Relaxed structures: SnSi2CGe2

Films of SnSi2CGe2 with (100) faces were cut to different thicknesses. Each has the bulk's composition, and bare surfaces. Indices refer to the conventional cell of the ordered crystal (I-4m2). The in-plane lattice was held at the bulk's, and all atoms relaxed.

The (100) surface of SnSi2CGe2 (I-4m2), 3.7 Å film, relaxed in PBEsol (GPAW):
12
Lattice="3.6941 0 0 0 16.645 0 0 0 14.8363" pbc="T T F"
Ge 0 7.328 5.399
Ge 0 1.373 5.702
Si 1.847 2.642 6.442
Si 0 5.157 6.434
C 1.847 4.446 6.572
Sn 1.847 8.183 7.036
Sn 0 16.506 7.8
C 0 12.768 8.265
Si 0 10.964 8.394
Si 1.847 13.479 8.403
Ge 1.847 9.695 9.135
Ge 1.847 15.651 9.437

The (100) surface of SnSi2CGe2 (I-4m2), 5.5 Å film, relaxed in PBEsol (GPAW):
18
Lattice="3.6941 0 0 0 16.645 0 0 0 16.6727" pbc="T T F"
Ge 0 1.895 5.85
Ge 0 6.047 5.965
C 0 12.79 6.729
Sn 1.847 7.878 6.829
Si 1.847 13.255 6.909
Si 1.847 2.994 6.969
Sn 0 0.806 8.336
C 1.847 4.295 8.336
Si 0 5.283 8.336
Ge 1.847 10.144 8.336
Si 0 11.844 8.336
Ge 1.847 15.234 8.336
Si 1.847 2.994 9.703
Sn 1.847 7.878 9.844
Si 1.847 13.255 9.764
C 0 12.79 9.944
Ge 0 6.047 10.707
Ge 0 1.895 10.822

The (100) surface of SnSi2CGe2 (I-4m2), 7.3 Å film, relaxed in PBEsol (GPAW):
24
Lattice="3.6941 0 0 0 16.645 0 0 0 18.509" pbc="T T F"
Sn 1.847 7.479 5.936
Ge 0 3.24 6.008
C 0 12.671 6.266
Si 1.847 13.299 6.381
Ge 0 5.621 7.028
Ge 1.847 9.678 7.604
Si 0 11.341 7.573
Ge 1.847 15.364 7.617
Si 1.847 3.006 7.676
Sn 0 0.923 8.233
Si 1.847 13.267 9.13
C 0 12.303 9.198
C 1.847 3.98 9.311
Si 0 4.945 9.379
Sn 1.847 9.245 10.276
Si 0 11.329 10.833
Ge 0 1.356 10.905
Si 1.847 3.019 10.936
Ge 0 7.042 10.892
Ge 1.847 13.943 11.481
Si 0 4.976 12.128
C 1.847 4.349 12.243
Ge 1.847 11.562 12.501
Sn 0 15.802 12.573
